SrYO4 (C2/m)

SrYO4 was built from SrLaO4 (Cm) by rearranging the Sr and La atoms into a pattern of space group C2/m, then replacing La by Y.

We optimised the atoms and lattice with plane-wave PBEsol in our DFT code, keeping the symmetry. For comparison we relaxed it with the hybrid HSE06 (our DFT code) and the machine-learned potential SevenNet-l3i5.

Computing times, on virtual CPUs of a shared AMD EPYC server
Method | k-points | One run
PBEsol (our DFT code) | 8×5×8 | 50 s on 1 CPU
r2SCAN (our DFT code) | 8×5×8 | 59 s on 1 CPU
M11-L (VASP) | 8×5×8 | not given
HSE06 (our DFT code) | 8×5×8 | 63 s on 8 CPUs
SevenNet-l3i5 | n/a | under 1 s on 1 CPU
One run is the wall time to compute the 12-atom cell from scratch, at fixed geometry with those k-points, plus any analysis of its bands, orbitals and charges, which differs between methods.

HSE06 tends to make a metal's bands too wide and its moments too large, so a GGA is often nearer to measurement. The density of states is a broadened average over interpolated bands, and can be 20% or more from the value at the Fermi level itself. A review of the runs doubts the density of states from HSE06 (our DFT code), as this method may have relaxed the cell to another structure than the given one. A review of the runs doubts the density of states from HSE06 (our DFT code), as the run may have ended in a false, metastable or unconverged electronic or spin state.

Property | Method and value
Formation energy (eV/atom) | PBEsol gives −2.412, HSE06 gives −2.300, SevenNet-l3i5 gives −2.346
Volume per atom (Å³) | PBEsol gives 14.34, HSE06 gives 15.36, SevenNet-l3i5 gives 15.33
Bulk modulus (GPa) | PBEsol gives 71, SevenNet-l3i5 gives 68
Density of states within 0.4 eV of E_F (states/eV per atom) | PBEsol gives 0.71, HSE06 gives 0.10
Shear modulus (GPa) | PBEsol gives 23, SevenNet-l3i5 gives 28
Debye temperature from elasticity (K) | PBEsol gives 305, SevenNet-l3i5 gives 338

It has no band gap in PBEsol, and the states at the Fermi level are mainly O p. It has none in HSE06 either.

At 0 K, PBEsol finds no imaginary vibration at the zone centre, though r2SCAN in our DFT code finds almost no stiffness against one strain.

Monoclinic, C2/m (No. 12), with a = 13.968 Å, b = 3.874 Å, c = 6.802 Å, β = 110.7°
O 4i (0.5736, 0, 0.243), 4i (0.0709, 0, 0.702), 4i (0.2187, 0, 0.172), 4i (0.2770, 0, 0.380)
Sr 4i (0.3851, 0, 0.076)
Y 4i (0.1004, 0, 0.411)